Computed properties of CsKRb2Li4Te4 (I4mm)

CsKRb2Li4Te4 was built from CsRbLi2Te2 (P4mm) by replacing 50% of the Cs by K in an ordered pattern.

How was it computed?
r2SCAN: meta-GGA DFT (our DFT code), gave the structure
G0W0@r2SCAN: many-body GW (VASP), at the r2SCAN geometry
PBEsol: plane-wave DFT (our DFT code), relaxed for itself

Computing times, on virtual CPUs of a shared AMD EPYC server
Method | k-points | One run
r2SCAN (our DFT code) | 4×4×4 | 80 s on 1 CPU
PBEsol (our DFT code) | 4×4×4 | 48 s on 1 CPU
r2SCAN+D4 (our DFT code) | 4×4×4 | 43 s on 1 CPU
HSE06 (VASP) | 2×2×2 | not given
HISS+SOC (our DFT code) | 2×2×2 | 2.1 min on 2 CPUs
G0W0@r2SCAN (VASP) | 2×2×2 | not given
evGW0@r2SCAN (VASP) | 2×2×2 | not given
One run is the wall time to compute the 12-atom cell from scratch, at fixed geometry with those k-points, plus any analysis of its bands, orbitals and charges, which differs between methods.

The G0W0@r2SCAN gap is rough, as its basis and k-mesh aren't fully converged. Spin-orbit coupling is left out of the properties listed below, though the crystal holds Te.

Where are the atoms?
data_CsKRb2Li4Te4
_symmetry_space_group_name_H-M 'I4mm'
_symmetry_Int_Tables_number 107
_cell_length_a 7.01
_cell_length_b 7.01
_cell_length_c 16.044
_cell_angle_alpha 90
_cell_angle_beta 90
_cell_angle_gamma 90
loop_
_atom_site_label
_atom_site_fract_x
_atom_site_fract_y
_atom_site_fract_z
Li1 0.2467 0.2467 0.3295
Rb1 0 0.5 0.1617
Te1 0 0 0.2304
Te2 0 0 0.7434
Te3 0 0.5 0.4224
K1 0 0 0.986
Cs1 0 0 0.5075

What does the calculation predict?
Property | Method and value
Band gap (eV) | r2SCAN gives 2.86, G0W0@r2SCAN gives 3.88, PBEsol gives 2.31
Formation energy (eV/atom) | r2SCAN gives −1.256, PBEsol gives −1.068
Volume per atom (Å³) | r2SCAN gives 32.85, PBEsol gives 31.50
Mean static permittivity | r2SCAN gives 8.3, PBEsol gives 8.8
Bulk modulus (GPa) | PBEsol gives 19
Harmonic-mean electron mass (m_e) | r2SCAN gives 0.266, PBEsol gives 0.234

In r2SCAN the gap is nearly direct in this ordered cell; the valence edge is mainly Te p. The self-consistent evGW0@r2SCAN in the program VASP gives a band gap of 4.01 eV.

What is known of its stability?
At 0 K, r2SCAN finds no imaginary vibration at the zone centre.